MgZn3S3Te (R3m)

This crystal was modelled from PbCd3S3Te (R3m; itself made from CdS by substitution) by replacing Cd by Zn, then replacing Pb by Mg.

r2SCAN: meta-GGA DFT (VASP), gave the structure
PBEsol: plane-wave DFT (VASP), relaxed for itself
PET-OMat-S: machine-learned potential, relaxed for itself

Computing times, on virtual CPUs of a shared Intel Xeon server
Method | k-points | One run
r2SCAN (VASP) | 11×11×11 | 3.5 min on 12 CPUs
PBEsol (VASP) | 11×11×11 | 4.2 min on 2 CPUs
PET-OMat-S | n/a | under 1 s on 1 CPU
One run is the wall time to compute the 8-atom cell from scratch, at fixed geometry with those k-points, plus any analysis of its bands, orbitals and charges, which differs between methods.

Spin-orbit coupling is left out of the properties listed below, though the crystal holds Te. The formation energy's elemental references include the S8 molecule.

The crystal is trigonal (R3m). Its primitive cell in JSON:
{"lattice_angstrom": [[1.9828, 3.4342, 0.0], [-1.9828, 3.4342, 0.0], [0.0, -2.2895, 13.194]], "species": ["S", "S", "S", "Zn", "Zn", "Zn", "Te", "Mg"], "fractional": [[0.9431, 0.9431, 0.8292], [0.4303, 0.4303, 0.2908], [0.6866, 0.6866, 0.0597], [0.002, 0.002, 0.0059], [0.2585, 0.2585, 0.7755], [0.7454, 0.7454, 0.2362], [0.1924, 0.1924, 0.5771], [0.4918, 0.4918, 0.4755]]}

At 0 K, PET-OMat-S finds no imaginary vibration in a supercell of 32 atoms.

Property | r2SCAN | PBEsol | PET-OMat-S
Band gap (eV) | 0.52 | 0.00 | n/a
Formation energy (eV/atom) | −0.904 | −0.727 | −0.753
Volume per atom (Å³) | 22.46 | 22.08 | 23.13
Bulk modulus (GPa) | n/a | n/a | 54
Harmonic-mean electron mass (m_e) | 0.184 | n/a | n/a

In r2SCAN the gap is direct; the valence edge is mainly Te p; the conduction edge is mainly Zn s and S s.